Orthorhombic Ba3Sr5S8 from first principles

Ba3Sr5S8 was modelled from BaO (P63/mmc) by replacing O by S, then replacing 62.5% of the Ba by Sr in an ordered pattern.

How was it computed?
The geometry is from HSE06 (VASP, 520 eV cutoff) under symmetry constraints. Values from r2SCAN (VASP) and the machine-learned potential MACE-MPA-0 follow a separate relaxation.

Computing times, on virtual CPUs of a shared Intel Xeon server
Method | k-points | One run
HSE06 (VASP) | 2×2×2 | not given
r2SCAN (VASP) | 3×3×3 | not given
rSCAN (Quantum ESPRESSO) | 3×3×3 | 5.7 min on 2 CPUs
LMBJ (VASP) | 3×3×3 | not given
DSH (VASP) | 2×2×2 | not given
MACE-MPA-0 | n/a | under 1 s on 1 CPU
One run is the wall time to compute the 16-atom cell from scratch, at fixed geometry with those k-points, plus any analysis of its bands, orbitals and charges, which differs between methods. One run of DSH (VASP) leaves out the run for its permittivity. Semilocal runs correct the energies, forces and stresses of HSE06 (VASP) for a coarse k-mesh, and a single run's time leaves them out.

The formation energy's elemental references include the S8 molecule. The HSE06 k-mesh is coarse, which can put its gap about 0.05 eV off.

What does the calculation predict?
Property | HSE06 | r2SCAN | MACE-MPA-0
Band gap (eV) | 2.84 | 2.27 | n/a
Formation energy (eV/atom) | −2.188 | −2.334 | −2.008
Volume per atom (Å³) | 29.41 | 29.60 | 30.07
Bulk modulus (GPa) | n/a | n/a | 43

In HSE06 the gap is direct in this ordered cell; the valence edge is mainly S p; the conduction edge is mainly Sr d and Ba d.

What is known of its stability?
At 0 K, MACE-MPA-0 finds no imaginary vibration at the zone centre. Its HSE06 energy of mixing from BaS and SrS in the P63/mmc structure is +21 meV/atom.

Where are the atoms?
The crystal is orthorhombic (Amm2). Its primitive cell in POSCAR format:
Ba3Sr5S8
1.0
7.5018 0 0
0 8.5112 0.0016
0 4.257 7.3701
S Sr Ba
8 5 3
Direct
0.0037 0.0028 0.0028
0.0038 0.003 0.494
0.0038 0.494 0.003
0.9988 0.5 0.5
0.4963 0.0028 0.0028
0.4962 0.003 0.494
0.4962 0.494 0.003
0.5012 0.5 0.5
0.25 0.1667 0.1667
0.25 0.1688 0.6655
0.25 0.6655 0.1688
0.75 0.3323 0.8355
0.75 0.8355 0.3323
0.25 0.6659 0.6659
0.75 0.3326 0.3326
0.75 0.8333 0.8333